Hexagonal Y3Rh2PdIn3 from first principles

The starting structure is a calculated one from the Open Quantum Materials Database.

How was it computed?
Structure relaxed by r2SCAN in the program VASP. Relaxed separately: PBEsol (VASP) and the machine-learned potential PET-OMAD-S.

Computing times, on virtual CPUs of a shared Intel Xeon server
Method | k-points | One run
r2SCAN (VASP) | 5×5×8 | not given
r2SCAN (GPAW) | 5×5×8 | 9.7 min on 8 CPUs
PBEsol (VASP) | 5×5×8 | not given
r2SCAN+rVV10 (VASP) | 5×5×8 | not given
v2-sregTM (VASP) | 5×5×8 | not given
PET-OMAD-S | n/a | under 1 s on 1 CPU
PBEsol+DMFT (w2dynamics) | 8×6×6 | not given
One run is the wall time to compute the 9-atom cell from scratch, at fixed geometry with those k-points, plus any analysis of its bands, orbitals and charges, which differs between methods. DMFT's k-points and times are for primitive cells, which can have fewer atoms, and one run covers its bands and all the iterations of its loop.

The density of states is a broadened average over interpolated bands, and can be 20% or more from the value at the Fermi level itself.

Where are the atoms?
The crystal is hexagonal (P-62m). Its primitive cell in POSCAR format:
Y3Rh2PdIn3
1.0
7.5382 0 0
-3.7691 6.5283 0
0 0 3.9038
Y Rh Pd In
3 2 1 3
Direct
0.411 0 0
0.589 0.589 0
0 0.411 0
0.3333 0.6667 0.5
0.6667 0.3333 0.5
0 0 0
0.742 0 0.5
0.258 0.258 0.5
0 0.742 0.5

What does the calculation predict?
Property | Method and value
Formation energy (eV/atom) | r2SCAN gives −0.871, PBEsol gives −0.793, PET-OMAD-S gives −0.791
Volume per atom (Å³) | r2SCAN gives 21.35, PBEsol gives 20.72, PET-OMAD-S gives 20.71
Bulk modulus (GPa) | PET-OMAD-S gives 99
Density of states at E_F (states/eV per atom) | r2SCAN gives 0.57, PBEsol gives 0.59

It has no band gap in r2SCAN. Dynamical mean-field theory (PBEsol+DMFT in w2dynamics; U = 4.5 eV and J = 0.67 eV on Rh d) describes the paramagnet at 600 K. Such results depend on U and J. The paramagnet is a Fermi liquid. It has a mass enhancement of 1.0 and no large unscreened d moment.

What is known of its stability?
At 0 K, PET-OMAD-S finds no imaginary vibration in a supercell of 18 atoms.